Crystal record: CaB2PtO6 (R-3)

This crystal was modelled from CaB2SnO6 (R-3) by replacing Sn by Pt.

Method
The geometry is from PBE (VASP, 520 eV cutoff) under symmetry constraints. Single-point runs followed with the hybrid HSE06@PBE (GPAW) and r2SCAN (GPAW). Values from the machine-learned potential PET-OMat-S follow a separate relaxation.

Computing times, on virtual CPUs of a shared server
Method | k-points | One run
PBE (VASP) | 7×7×7 | not given
r2SCAN (GPAW) | 7×7×7 | 7.9 min on 8 CPUs
HSE06@PBE (GPAW) | 4×4×4 | 6.2 min on 4 CPUs
PET-OMat-S | n/a | under 1 s on 1 CPU
One run is the wall time to compute the 10-atom cell from scratch, at fixed geometry with those k-points, plus any analysis of its bands, orbitals and charges, which differs between methods.

Spin-orbit coupling is left out of the properties listed below, though the crystal holds Pt.

Properties
Band gap (eV): PBE gives 2.20, HSE06@PBE gives 3.89, r2SCAN gives 2.57
Formation energy (eV/atom): PBE gives −2.058
Volume per atom (Å³): PBE gives 10.98, PET-OMat-S gives 10.97
Bulk modulus (GPa): PET-OMat-S gives 120
Harmonic-mean hole mass (m_e): PBE gives 2.33

In PBE the gap is indirect; the valence edge is mainly O p and Pt d; the conduction edge is mainly Pt d and O p.

Stability
At 0 K, PET-OMat-S finds no imaginary vibration in a supercell of 80 atoms.

Structure
data_CaB2PtO6
_symmetry_space_group_name_H-M 'R-3'
_symmetry_Int_Tables_number 148
_cell_length_a 4.843
_cell_length_b 4.843
_cell_length_c 16.215
_cell_angle_alpha 90
_cell_angle_beta 90
_cell_angle_gamma 120
loop_
_atom_site_label
_atom_site_fract_x
_atom_site_fract_y
_atom_site_fract_z
B1 0 0 0.2346
O1 0.0268 0.2982 0.2396
Ca1 0 0 0
Pt1 0 0 0.5

Ca has 6 O at 2.38 Å; B has 3 O at 1.39 Å; Pt has 6 O at 2.03 Å.